Crystal record: RhAg3Sn4 (P2/m)

This crystal was built from PtCu3Sn4 (P2/m; itself made from SnCu by substitution) by replacing Cu by Ag, then replacing Pt by Rh.

Method
GPAW relaxed the cell in PBEsol, with GPAW's PBE PAW data sets, plane waves to 550 eV, Gaussian smearing of 0.1 eV. A copy was also relaxed with the machine-learned potential PET-OMAD-S.

Computing times, on virtual CPUs of a shared server
Method | k-points | One run
PBEsol (GPAW) | 7×9×5 | 2.7 min on 8 CPUs
r2SCAN+rVV10 (VASP) | 7×9×5 | not given
PET-OMAD-S | n/a | under 1 s on 1 CPU
One run is the wall time to compute the 8-atom cell from scratch, at fixed geometry with those k-points, plus any analysis of its bands, orbitals and charges, which differs between methods.

A machine-learned potential finds that this structure, once disturbed, distorts and gains at least 6 meV per atom. The density of states is a broadened average over interpolated bands, and can be 20% or more from the value at the Fermi level itself.

Properties
Formation energy (eV/atom): PBEsol gives −0.125, PET-OMAD-S gives −0.111
Volume per atom (Å³): PBEsol gives 21.32, PET-OMAD-S gives 21.40
Bulk modulus (GPa): PET-OMAD-S gives 79
Density of states at E_F (states/eV per atom): PBEsol gives 0.43

It has no band gap in PBEsol. Local-orbital vdW-DF2 in the program SIESTA disagrees on the volume per atom, giving 26.49 Å³.

Stability
At 0 K, PET-OMAD-S finds no imaginary vibration in a supercell of 32 atoms.

Structure
{"space_group": "P2/m (No. 10)", "abc_angstrom": [5.558, 4.19, 7.324], "angles": [90, 90.59, 90], "sites": [["Ag", "1a", 0, 0, 0], ["Ag", "1d", 0.5, 0, 0], ["Ag", "1f", 0, 0.5, 0.5], ["Sn", "2n", 0.2642, 0.5, 0.1779], ["Sn", "2m", 0.2762, 0, 0.654], ["Rh", "1h", 0.5, 0.5, 0.5]]}